Relaxed structures: PtPdSe2S2

Films of PtPdSe2S2 with (001) faces were cut to different thicknesses. Each has the bulk's composition, and bare surfaces. Indices refer to the conventional cell of the ordered crystal (P21/c). The in-plane lattice was held at the bulk's, and all atoms relaxed.

The (001) surface of PtPdSe2S2 (P21/c), 5.6 Å film, relaxed in PBEsol (GPAW):
12
Lattice="5.6764 0 0 0 7.9395 0 0 0 17.0275" pbc="T T F"
S 2.732 6.138 6.503
S 4.113 7.752 6.732
Pd 0.617 7 6.862
Se 0.136 4.682 7.387
Se 1.291 1.273 7.651
Pt 2.332 4.914 8.423
Pt 3.495 0.944 8.605
Se 4.536 5.243 9.377
Se 0.014 0.712 9.64
Pd 5.211 3.03 10.166
S 1.714 3.782 10.295
S 3.095 2.168 10.525

The (001) surface of PtPdSe2S2 (P21/c), 8.4 Å film, relaxed in PBEsol (GPAW):
18
Lattice="5.6764 0 0 0 7.9395 0 0 0 19.8201" pbc="T T F"
Se 1.006 2.534 6.514
S 2.3 6.285 6.793
Pt 2.61 4.08 7.278
Se 5.077 4.23 7.467
Pd 0.163 6.604 7.634
S 3.695 7.544 7.774
Se 0.741 0.605 9.007
S 2.284 4.647 9.474
Pt 2.929 0 9.91
Pd 0.09 3.97 9.91
S 3.574 3.292 10.346
Se 5.117 7.334 10.813
S 2.162 0.396 12.046
Pd 0.018 1.335 12.186
Se 0.781 3.709 12.353
Pt 3.247 3.859 12.542
S 3.557 1.655 13.027
Se 4.851 5.406 13.306

The (001) surface of PtPdSe2S2 (P21/c), 11.2 Å film, relaxed in PBEsol (GPAW):
24
Lattice="5.6764 0 0 0 7.9395 0 0 0 22.6127" pbc="T T F"
Se 1.012 2.867 6.552
S 2.32 6.78 6.771
Pt 2.431 4.577 7.279
Se 4.986 4.672 7.302
Pd 0.155 7.063 7.591
S 3.696 0.032 7.813
Se 0.826 0.862 9.244
S 2.221 5.158 9.46
Pd 0.02 4.42 9.756
Pt 2.981 0.024 10.006
S 3.532 3.798 10.377
Se 5.226 7.384 10.733
Se 0.661 3.415 11.88
S 2.356 7.767 12.235
Pt 2.906 3.993 12.606
Pd 0.191 0.45 12.857
S 3.667 1.188 13.153
Se 5.061 4.831 13.369
S 2.191 4.002 14.799
Pd 0.056 3.093 15.022
Pt 3.457 0.608 15.334
Se 0.901 0.702 15.311
S 3.568 2.811 15.842
Se 4.875 6.837 16.061
